Relaxed structures: ThGeSe

A uniaxial stress strained ThGeSe along [100]. Positive strain is tensile. Indices refer to the conventional cell of the ordered crystal (I4/mmm). The atoms and the rest of the lattice relaxed, so that the only stress is the imposed one.

ThGeSe (I4/mmm), -2.4% uniaxial strain along [100], relaxed in r2SCAN:
{"group": "Immm", "cell": {"a": 3.965, "b": 4.086, "c": 17.765}, "sites": [["Ge", "2b", 0, 0.5, 0.5], ["Ge", "2d", 0, 0.5, 0], ["Se", "4i", 0, 0, 0.3113], ["Th", "4i", 0, 0, 0.1322]]}

ThGeSe (I4/mmm), -2.4% uniaxial strain along [100], relaxed in PBEsol:
{"group": "Immm", "cell": {"a": 3.916, "b": 4.044, "c": 17.521}, "sites": [["Ge", "2b", 0, 0.5, 0.5], ["Ge", "2d", 0, 0.5, 0], ["Se", "4i", 0, 0, 0.3114], ["Th", "4i", 0, 0, 0.134]]}

ThGeSe (I4/mmm), -1.2% uniaxial strain along [100], relaxed in r2SCAN:
{"group": "Immm", "cell": {"a": 4.014, "b": 4.074, "c": 17.698}, "sites": [["Ge", "2b", 0, 0.5, 0.5], ["Ge", "2d", 0, 0.5, 0], ["Se", "4i", 0, 0, 0.3115], ["Th", "4i", 0, 0, 0.1324]]}

ThGeSe (I4/mmm), -1.2% uniaxial strain along [100], relaxed in PBEsol:
{"group": "Immm", "cell": {"a": 3.965, "b": 4.028, "c": 17.459}, "sites": [["Ge", "2b", 0, 0.5, 0.5], ["Ge", "2d", 0, 0.5, 0], ["Se", "4i", 0, 0, 0.3117], ["Th", "4i", 0, 0, 0.1341]]}

ThGeSe (I4/mmm), +1.2% uniaxial strain along [100], relaxed in r2SCAN:
{"group": "Immm", "cell": {"a": 4.051, "b": 4.111, "c": 17.571}, "sites": [["Ge", "2b", 0, 0.5, 0.5], ["Ge", "2d", 0, 0.5, 0], ["Se", "4i", 0, 0, 0.3119], ["Th", "4i", 0, 0, 0.1327]]}

ThGeSe (I4/mmm), +1.2% uniaxial strain along [100], relaxed in PBEsol:
{"group": "Immm", "cell": {"a": 3.998, "b": 4.061, "c": 17.341}, "sites": [["Ge", "2b", 0, 0.5, 0.5], ["Ge", "2d", 0, 0.5, 0], ["Se", "4i", 0, 0, 0.3123], ["Th", "4i", 0, 0, 0.1344]]}

ThGeSe (I4/mmm), +2.4% uniaxial strain along [100], relaxed in r2SCAN:
{"group": "Immm", "cell": {"a": 4.041, "b": 4.16, "c": 17.512}, "sites": [["Ge", "2b", 0, 0.5, 0.5], ["Ge", "2d", 0, 0.5, 0], ["Se", "4i", 0, 0, 0.3121], ["Th", "4i", 0, 0, 0.1329]]}

ThGeSe (I4/mmm), +2.4% uniaxial strain along [100], relaxed in PBEsol:
{"group": "Immm", "cell": {"a": 3.984, "b": 4.109, "c": 17.28}, "sites": [["Ge", "2b", 0, 0.5, 0.5], ["Ge", "2d", 0, 0.5, 0], ["Se", "4i", 0, 0, 0.3127], ["Th", "4i", 0, 0, 0.1346]]}

ThGeSe (I4/mmm), +2.4% uniaxial strain along [100], other dimensions held, relaxed in r2SCAN:
{"group": "Immm", "cell": {"a": 4.062, "b": 4.16, "c": 17.635}, "sites": [["Ge", "2b", 0, 0.5, 0.5], ["Ge", "2d", 0, 0.5, 0], ["Se", "4i", 0, 0, 0.3121], ["Th", "4i", 0, 0, 0.1325]]}

ThGeSe (I4/mmm), +2.4% uniaxial strain along [100], other dimensions held, relaxed in PBEsol:
{"group": "Immm", "cell": {"a": 4.013, "b": 4.109, "c": 17.399}, "sites": [["Ge", "2b", 0, 0.5, 0.5], ["Ge", "2d", 0, 0.5, 0], ["Se", "4i", 0, 0, 0.3126], ["Th", "4i", 0, 0, 0.1343]]}
